C8H4Sb2 (P21/c)

C8H4Sb2 was built from C8H4N2 (P21/c) by replacing N by Sb.

VASP relaxed the cell in HSE06+D3, with PBE PAW potentials (H, C, Sb_GW), a 520 eV cutoff, Gaussian smearing of 0.1 eV, 25% exact exchange screened at 0.2 1/Å, and energies, forces and stresses corrected to twice the k-points along each axis by r2SCAN's change. That geometry also served for r2SCAN+D4 (VASP) and TASK (VASP). A copy was also relaxed with r2SCAN+D3(BJ) (our DFT code).

Computing times, on virtual CPUs of a shared AMD EPYC server
Method | k-points | One run
HSE06+D3 (VASP) | 4×2×2 | not given
r2SCAN+D3(BJ) (our DFT code) | 8×4×3 | 97 s on 2 CPUs
r2SCAN+D4 (VASP) | 8×4×3 | not given
TASK (VASP) | 8×4×3 | not given
One run is the wall time to compute the 28-atom cell from scratch, at fixed geometry with those k-points, plus any analysis of its bands, orbitals and charges, which differs between methods. Semilocal runs correct the energies, forces and stresses of HSE06+D3 (VASP) for a coarse k-mesh, and a single run's time leaves them out.

An atom moved by 1.2 Å as the cell relaxed, so its bonds may not be those that it was built with. The cell's proportions changed by 72% as it relaxed. A machine-learned potential finds that this structure, once disturbed, distorts and gains at least 115 meV per atom. Spin-orbit coupling is left out of the properties listed below, though the crystal holds Sb. The formation energy's elemental references include diamond-cubic C. HSE06+D3 (VASP): In tests on layered crystals, this functional mostly had a layer's own lattice within 1%, but put the layers 2 to 3% too far apart. TASK is a meta-GGA for band gaps, whose exchange depends strongly on the kinetic energy density, with LDA correlation. The HSE06+D3 k-mesh is coarse, which can put its gap about 0.05 eV off.

Monoclinic, P21/c (No. 14), with a = 4.947 Å, b = 9.935 Å, c = 11.015 Å, β = 115.4°
H 4e (0.517, 0.120, 0.3776), 4e (0.442, 0.384, 0.1753)
C 4e (0.048, 0.733, 0.4401), 4e (0.025, 0.862, 0.4688), 4e (0.275, 0.566, 0.0707), 4e (0.252, 0.437, 0.0999)
Sb 4e (0.097, 0.546, 0.4015)

In r2SCAN+D3(BJ) it is unstable against its elements.

Method | Band gap (eV) | Formation energy (eV/atom) | Volume per atom (Å³)
HSE06+D3 | 1.40 | n/a | 17.46
r2SCAN+D3(BJ) | 0.80 | 0.451 | 16.57
r2SCAN+D4 | 0.93 | n/a | n/a
TASK | 1.00 | n/a | n/a

In HSE06+D3 the valence edge is mainly C p and Sb p; the conduction edge is mainly C p and Sb p.